Relaxed structures: Cs2AgSbCl6

In Cs2AgSbCl6, every Cl atom was replaced by F, Br or I. Each began in the structure of Cs2AgSbCl6, and the atoms and the lattice relaxed within its symmetry.

Cs2AgSbCl6 (Fm-3m), relaxed in vdW-DF (SIESTA):
{"group": "Fm-3m", "cell": {"a": 10.931}, "sites": [["Ag", "4b", 0, 0, 0.5], ["Cl", "24e", 0, 0, 0.2479], ["Cs", "8c", 0.25, 0.25, 0.25], ["Sb", "4a", 0, 0, 0]]}

Cs2AgSbF6 (Fm-3m), unstable to distortion according to a learned potential, relaxed in PBEsol (Quantum ESPRESSO):
{"group": "Fm-3m", "cell": {"a": 9.208}, "sites": [["Ag", "4b", 0, 0, 0.5], ["Cs", "8c", 0.25, 0.25, 0.25], ["F", "24e", 0, 0, 0.2382], ["Sb", "4a", 0, 0, 0]]}

Cs2AgSbF6 (Fm-3m), unstable to distortion according to a learned potential, relaxed in vdW-DF (SIESTA):
{"group": "Fm-3m", "cell": {"a": 9.476}, "sites": [["Ag", "4b", 0, 0, 0.5], ["Cs", "8c", 0.25, 0.25, 0.25], ["F", "24e", 0, 0, 0.2374], ["Sb", "4a", 0, 0, 0]]}

Cs2AgSbBr6 (Fm-3m), relaxed in PBEsol (Quantum ESPRESSO):
{"group": "Fm-3m", "cell": {"a": 11.076}, "sites": [["Ag", "4b", 0, 0, 0.5], ["Br", "24e", 0, 0, 0.2516], ["Cs", "8c", 0.25, 0.25, 0.25], ["Sb", "4a", 0, 0, 0]]}

Cs2AgSbBr6 (Fm-3m), relaxed in vdW-DF (SIESTA):
{"group": "Fm-3m", "cell": {"a": 11.463}, "sites": [["Ag", "4b", 0, 0, 0.5], ["Br", "24e", 0, 0, 0.2495], ["Cs", "8c", 0.25, 0.25, 0.25], ["Sb", "4a", 0, 0, 0]]}

Cs2AgSbI6 (Fm-3m), unstable to distortion according to a learned potential, relaxed in PBEsol (Quantum ESPRESSO):
{"group": "Fm-3m", "cell": {"a": 11.823}, "sites": [["Ag", "4b", 0, 0, 0.5], ["Cs", "8c", 0.25, 0.25, 0.25], ["I", "24e", 0, 0, 0.2532], ["Sb", "4a", 0, 0, 0]]}

Cs2AgSbI6 (Fm-3m), unstable to distortion according to a learned potential, relaxed in vdW-DF (SIESTA):
{"group": "Fm-3m", "cell": {"a": 12.23}, "sites": [["Ag", "4b", 0, 0, 0.5], ["Cs", "8c", 0.25, 0.25, 0.25], ["I", "24e", 0, 0, 0.2515], ["Sb", "4a", 0, 0, 0]]}

Cs2AgSbBr6 (Fm-3m), held on the lattice of Cs2AgSbCl6, relaxed in PBEsol (Quantum ESPRESSO):
{"group": "Fm-3m", "cell": {"a": 10.57}, "sites": [["Ag", "4b", 0, 0, 0.5], ["Br", "24e", 0, 0, 0.2539], ["Cs", "8c", 0.25, 0.25, 0.25], ["Sb", "4a", 0, 0, 0]]}

Cs2AgSbBr6 (Fm-3m), held on the lattice of Cs2AgSbCl6, relaxed in vdW-DF (SIESTA):
{"group": "Fm-3m", "cell": {"a": 10.931}, "sites": [["Ag", "4b", 0, 0, 0.5], ["Br", "24e", 0, 0, 0.2525], ["Cs", "8c", 0.25, 0.25, 0.25], ["Sb", "4a", 0, 0, 0]]}
